Ag4Hg2Sn2Se3STe4 (Cm)

Ag4Hg2Sn2Se3STe4 was modelled from Ag2HgSnSe2Te2 (Fmm2) by replacing 25% of the Se by S in an ordered pattern.

How was it computed?
The geometry is from PBEsol (VASP, 450 eV cutoff) under symmetry constraints. Single-point runs followed with the hybrid HSE06 (VASP). Values from the machine-learned potential PET-OMAD-S follow a separate relaxation.

Computing times, on virtual CPUs of a shared AMD EPYC server
Method | k-points | One run
PBEsol (VASP) | 5×5×4 | 4.1 min on 12 CPUs
r2SCAN (VASP) | 5×5×4 | 5.3 min on 16 CPUs
HSE06 (VASP) | 3×3×2 | 22 min on 16 CPUs
PET-OMAD-S | n/a | under 1 s on 1 CPU
One run is the wall time to compute the 16-atom cell from scratch, at fixed geometry with those k-points, plus any analysis of its bands, orbitals and charges, which differs between methods.

Spin-orbit coupling is left out of the properties listed below, though the crystal holds Hg and Te. The formation energy's elemental references include the S8 molecule.

Where are the atoms?
The crystal is monoclinic (Cm). Its primitive cell in extended XYZ format, in Å:
16
Lattice="-0.0046 -4.443 -6.1582 0.0046 -4.443 6.1582 -8.6481 0 -0.0064" pbc="T T T"
S -6.397 -4.443 4.713
Se -2.13 -4.443 -1.306
Se -2.23 -4.443 4.837
Se -6.589 -4.443 -1.288
Ag -6.455 -2.094 -0.143
Ag -2.142 -6.669 0.045
Ag -6.455 -6.792 -0.143
Ag -2.142 -2.217 0.045
Sn -4.357 -4.443 3.314
Sn -0.029 -4.443 -2.829
Te -4.357 -2.245 1.621
Te -8.578 -6.712 1.608
Te -4.357 -6.641 1.621
Te -8.578 -2.174 1.608
Hg -4.362 -4.443 -2.86
Hg -0.016 -4.443 3.25

What does the calculation predict?
Method | Band gap (eV) | Formation energy (eV/atom) | Volume per atom (Å³) | Bulk modulus (GPa)
PBEsol | 0.00 | −0.143 | 29.58 | n/a
HSE06 | 0.18 | n/a | n/a | n/a
PET-OMAD-S | n/a | −0.136 | 29.57 | 45

It has no band gap in PBEsol.

What is known of its stability?
At 0 K, PET-OMAD-S finds no imaginary vibration at the zone centre.